Crystal record: Ta5MoIr6 (Pm)

This crystal was modelled from NbIr (Pmma) by replacing Nb by Mo, then replacing 83.3% of the Mo by Ta in an ordered pattern.

The geometry is from r2SCAN (VASP, 450 eV cutoff) under symmetry constraints. Values from PBEsol (VASP) and the machine-learned potential MACE-MPA-0 follow a separate relaxation.

Computing times, on virtual CPUs of a shared AMD EPYC server
Method | k-points | One run
r2SCAN (VASP) | 3×12×7 | 3.2 min on 6 CPUs
PBEsol (VASP) | 3×12×7 | 3.3 min on 4 CPUs
MS1 (VASP) | 3×12×7 | 4.5 min on 4 CPUs
MACE-MPA-0 | n/a | under 1 s on 1 CPU
One run is the wall time to compute the 12-atom cell from scratch, at fixed geometry with those k-points, plus any analysis of its bands, orbitals and charges, which differs between methods.

The density of states is a broadened average over interpolated bands, and can be 20% or more from the value at the Fermi level itself.

data_Ta5MoIr6
_symmetry_space_group_name_H-M 'Pm'
_symmetry_Int_Tables_number 6
_cell_length_a 4.827
_cell_length_b 2.841
_cell_length_c 13.783
_cell_angle_alpha 90
_cell_angle_beta 91.23
_cell_angle_gamma 90
loop_
_atom_site_label
_atom_site_fract_x
_atom_site_fract_y
_atom_site_fract_z
Ta1 0.9439 0 0.2525
Ta2 0.0408 0 0.744
Ta3 0.3171 0 0.0858
Ta4 0.6741 0 0.9129
Ta5 0.3486 0 0.4204
Mo1 0.6767 0 0.5861
Ir1 0.4533 0.5 0.2513
Ir2 0.5371 0.5 0.7484
Ir3 0.8163 0.5 0.0818
Ir4 0.1747 0.5 0.9163
Ir5 0.8372 0.5 0.419
Ir6 0.1802 0.5 0.5817

At 0 K, MACE-MPA-0 finds no imaginary vibration in a supercell of 48 atoms. Its r2SCAN energy of mixing from MoIr and TaIr in the Pmma structure is −10 meV/atom.

Property | Method and value
Formation energy (eV/atom) | r2SCAN gives −0.600, PBEsol gives −0.551, MACE-MPA-0 gives −0.535
Volume per atom (Å³) | r2SCAN gives 15.75, PBEsol gives 15.47, MACE-MPA-0 gives 15.94
Bulk modulus (GPa) | MACE-MPA-0 gives 278
Density of states within 0.4 eV of E_F (states/eV per atom) | r2SCAN gives 0.66, PBEsol gives 0.71

It has no band gap in r2SCAN, and the states at the Fermi level are mainly Ta d and Ir d.